Y3Co2Sn5Ge2 (Cmmm)

The starting structure is that of Ce3Ni2Sn7 (Cmmm), with Ni replaced by Co, Ce replaced by Y, and the Sn on one of its sites replaced by Ge.

Method
VASP relaxed the atoms and the lattice in PBE, with PBE PAW potentials (Co, Ge_d, Y_sv, Sn_d), a 520 eV cutoff, Gaussian smearing of 0.1 eV and 6×6×6 k-points along the computed cell's own vectors. The spins are collinear and spin–orbit coupling is left out, so no moment has an orbital part. An atom's moment is the part within a sphere round it, so the atoms' moments needn't add up to the cell's.

Computing times, on virtual CPUs of a shared server
Method | k-points | Work | Runs | Total CPU time
PBE (VASP) | 6×6×6 | 1 cell of 12 atoms, relaxed | 6 | 16 h
A total includes any relaxation, mostly from another method's geometry, and further runs for band edges, spin states, other properties or references, whose cells and meshes can differ.

The PBE formation energy is against the pure elements, each relaxed by the same method, and has no fitted corrections. In a test on known compounds, such values lay typically 0.05 eV per atom from measured enthalpies, and over 0.18 in one case of ten. It doesn't show whether the crystal is stable against other compounds.

Results
Net spin moment of the 12-atom cell: PBE gives 0.00 μB
Formation energy: PBE gives −0.487 eV/atom
Volume: PBE gives 21.91 Å³ per atom

In PBE the state given has no atom with a moment of 0.1 μB or more, and no gap or one of under 0.1 eV. Its spins started with sizes of 2.5 μB on Co. The crystal was first relaxed from a start with parallel spins, and two other patterns of signs were then tried at that geometry. Both ended with much the same moments as the first. An order that wasn't tried may lie lower. The relaxation kept the symmetry of the atoms and their starting spins. Any distortions of under 0.02 Å were then averaged out.

Structure
The crystal is orthorhombic, Cmmm (No. 65), with a = 4.625 Å, b = 26.698 Å, c = 4.258 Å. These and the sites are of the conventional cell, and the computed one has 12 atoms.

Element | Site | Position | Spin moment in PBE (μB)
Co | 4j | 0, 0.3749, 1/2 | 0.00
Ge | 4i | 0, 0.4096, 0 | 0.00
Y | 2c | 0, 1/2, 1/2 | 0.00
Y | 4i | 0, 0.1822, 0 | 0.00
Sn | 2a | 0, 0, 0 | 0.00
Sn | 4j | 0, 0.0887, 1/2 | 0.00
Sn | 4j | 0, 0.2826, 1/2 | 0.00